Computed properties of TaMoRu3Co3 (Pm)

The starting structure is that of TaMoCo6 (P-6m2), with 1/2 of the Co replaced by Ru in one ordered arrangement.

The geometry is from PBE (420 eV cutoff) under symmetry constraints. Values from the machine-learned potential SevenNet-l3i5 and r2SCAN follow a separate relaxation.

Computing times, on virtual CPUs of a shared Intel Xeon (Granite Rapids) server
Method | k-points | One run
PBE | 8×9×8 | 89 s on 6 CPUs
r2SCAN | 8×9×8 | 3.5 min on 2 CPUs
SevenNet-l3i5 | n/a | under 1 s on 1 CPU
One run is the wall time to compute the 8-atom cell from scratch, at fixed geometry with those k-points, plus any analysis of its bands, orbitals and charges, which differs between methods.

The density of states is a broadened average over interpolated bands, and can be 20% or more from the value at the Fermi level itself. The properties listed below are for a state with no moment on Co.

The crystal is monoclinic (Pm). Its primitive cell in extended XYZ format, in Å:
8
Lattice="5.3608 0 0.0006 0 4.2685 0 -2.6798 0 4.6164" pbc="T T T"
Co 2.709 0 3.121
Co 1.279 0 0.745
Co 0.025 2.134 1.51
Mo 0 0 3.036
Ru 4.085 0 0.777
Ru -1.37 2.134 3.871
Ru 1.355 2.134 3.855
Ta 2.64 2.134 1.553

Property | PBE | SevenNet-l3i5 | r2SCAN
Formation energy (eV/atom) | −0.118 | −0.126 | −0.031
Volume per atom (Å³) | 13.21 | 13.32 | 12.91
Bulk modulus (GPa) | n/a | 247 | n/a
Density of states at E_F (states/eV per atom) | 0.92 | n/a | 0.77

It has no band gap in PBE, and the states at the Fermi level are mainly Co d and Ru d.

At 0 K, SevenNet-l3i5 finds no imaginary vibration in a supercell of 64 atoms.